Relaxed structures: Co2Pd2Ni3

The amount of Rh in Co2Pd2Ni3 was varied, by putting it in place of one Co atom (next to 6 Co, 3 Ni and 3 Pd) in cells of 28 and 14 atoms. In each cell the atoms and the lattice relaxed.

Rh substituting for Co (next to 6 Co, 3 Ni and 3 Pd) in Co2Pd2Ni3 (R3m), 12.5% Rh, spin-polarized, relaxed in r2SCAN:
{"group": "R3m", "cell": {"a": 5.184, "c": 44.037}, "sites": [["Co", "3a", 0, 0, 0.4275], ["Co", "9b", 0.0011, 0.5005, 0.8521], ["Co", "9b", 0.1681, 0.3362, 0.7614], ["Ni", "3a", 0, 0, 0.0055], ["Ni", "3a", 0, 0, 0.14], ["Ni", "3a", 0, 0, 0.7168], ["Ni", "9b", 0.0007, 0.5004, 0.7164], ["Ni", "9b", 0.005, 0.5025, 0.1391], ["Ni", "9b", 0.1669, 0.3338, 0.3388], ["Pd", "3a", 0, 0, 0.2903], ["Pd", "3a", 0, 0, 0.5677], ["Pd", "9b", 0.0001, 0.5001, 0.2903], ["Pd", "9b", 0.1674, 0.3348, 0.9021], ["Rh", "3a", 0, 0, 0.8511]]}

Rh substituting for Co (next to 6 Co, 3 Ni and 3 Pd) in Co2Pd2Ni3 (R3m), 12.5% Rh, spin-polarized, relaxed in PBEsol:
{"group": "R3m", "cell": {"a": 5.151, "c": 43.584}, "sites": [["Co", "3a", 0, 0, 0.5724], ["Co", "9b", 0.0008, 0.5004, 0.5721], ["Co", "9b", 0.167, 0.334, 0.4814], ["Ni", "3a", 0, 0, 0.283], ["Ni", "3a", 0, 0, 0.86], ["Ni", "3a", 0, 0, 0.9944], ["Ni", "9b", 0.0002, 0.5001, 0.9943], ["Ni", "9b", 0.167, 0.334, 0.6165], ["Ni", "9b", 0.1696, 0.3392, 0.194], ["Pd", "3a", 0, 0, 0.4323], ["Pd", "3a", 0, 0, 0.71], ["Pd", "9b", 0.0014, 0.5007, 0.4313], ["Pd", "9b", 0.1668, 0.3336, 0.0435], ["Rh", "3a", 0, 0, 0.1486]]}

Rh substituting for Co (next to 6 Co, 3 Ni and 3 Pd) in Co2Pd2Ni3 (R3m), 25% Rh, spin-polarized, relaxed in r2SCAN:
14
Lattice="1.3008 2.2531 0 -1.3008 2.2531 0 0 1.5021 29.397" pbc="T T T"
Ni 0 4.506 0.316
Ni 0 3.004 2.272
Co 0 1.502 4.232
Ni 0 4.506 6.201
Co 0 3.004 8.176
Pd 0 1.502 10.315
Pd 0 4.506 12.74
Ni 0 3.004 14.871
Ni 0 1.502 16.82
Co 0 4.506 18.785
Ni 0 3.004 20.755
Rh 0 1.502 22.831
Pd 0 4.506 25.178
Pd 0 3.004 27.589

Rh substituting for Co (next to 6 Co, 3 Ni and 3 Pd) in Co2Pd2Ni3 (R3m), 25% Rh, spin-polarized, relaxed in PBEsol:
14
Lattice="1.2928 2.2392 0 -1.2928 2.2392 0 0 1.4928 29.0928" pbc="T T T"
Ni 0 4.478 0.327
Ni 0 2.986 2.263
Co 0 1.493 4.187
Ni 0 4.478 6.146
Co 0 2.986 8.087
Pd 0 1.493 10.204
Pd 0 4.478 12.587
Ni 0 2.986 14.721
Ni 0 1.493 16.658
Co 0 4.478 18.587
Ni 0 2.986 20.529
Rh 0 1.493 22.604
Pd 0 4.478 24.914
Pd 0 2.986 27.289
